Relaxed structures: Cd4SnO5

In Cd4SnO5, every Cd atom was replaced by Mg, Cu or Ge. Each began in the structure of Cd4SnO5, and the atoms and the lattice relaxed within its symmetry.

Cd4SnO5 (I4), relaxed in SOGGA (VASP):
{"group": "I4", "cell": {"a": 7.366, "c": 4.943}, "sites": [["Cd", "8c", 0.0982, 0.2976, 0.9895], ["O", "2a", 0, 0, 0.1064], ["O", "8c", 0.1038, 0.3037, 0.4856], ["Sn", "2a", 0, 0, 0.5204]]}

Mg4SnO5 (I4), relaxed in PBEsol (VASP):
{"group": "I4", "cell": {"a": 6.606, "c": 5.263}, "sites": [["Mg", "8c", 0.1006, 0.296, 0.0439], ["O", "2a", 0, 0, 0.1164], ["O", "8c", 0.1216, 0.323, 0.4294], ["Sn", "2a", 0, 0, 0.5172]]}

Mg4SnO5 (I4), relaxed in SOGGA (VASP):
{"group": "I4", "cell": {"a": 6.601, "c": 5.233}, "sites": [["Mg", "8c", 0.1007, 0.2961, 0.0424], ["O", "2a", 0, 0, 0.1165], ["O", "8c", 0.1203, 0.3224, 0.4306], ["Sn", "2a", 0, 0, 0.5187]]}

Cu4SnO5 (I4/m), unstable to distortion according to a learned potential, relaxed in PBEsol (VASP):
{"group": "I4/m", "cell": {"a": 7.216, "c": 4.078}, "sites": [["Cu", "8h", 0.0938, 0.3026, 0], ["O", "2a", 0, 0, 0], ["O", "8h", 0.055, 0.2828, 0.5], ["Sn", "2b", 0, 0, 0.5]]}

Cu4SnO5 (I4/m), unstable to distortion according to a learned potential, relaxed in SOGGA (VASP):
{"group": "I4/m", "cell": {"a": 7.167, "c": 4.083}, "sites": [["Cu", "8h", 0.0951, 0.3023, 0], ["O", "2a", 0, 0, 0], ["O", "8h", 0.0576, 0.2837, 0.5], ["Sn", "2b", 0, 0, 0.5]]}

Ge4SnO5 (I4), unstable to distortion according to a learned potential, relaxed in PBEsol (VASP):
{"group": "I4", "cell": {"a": 7.652, "c": 4.861}, "sites": [["Ge", "8c", 0.0629, 0.3024, 0.0207], ["O", "2a", 0, 0, 0.1842], ["O", "8c", 0.0615, 0.3459, 0.4171], ["Sn", "2a", 0, 0, 0.5914]]}

Ge4SnO5 (I4), unstable to distortion according to a learned potential, relaxed in SOGGA (VASP):
{"group": "I4", "cell": {"a": 7.574, "c": 4.846}, "sites": [["Ge", "8c", 0.0633, 0.3005, 0.0196], ["O", "2a", 0, 0, 0.1862], ["O", "8c", 0.0616, 0.3449, 0.4166], ["Sn", "2a", 0, 0, 0.5962]]}
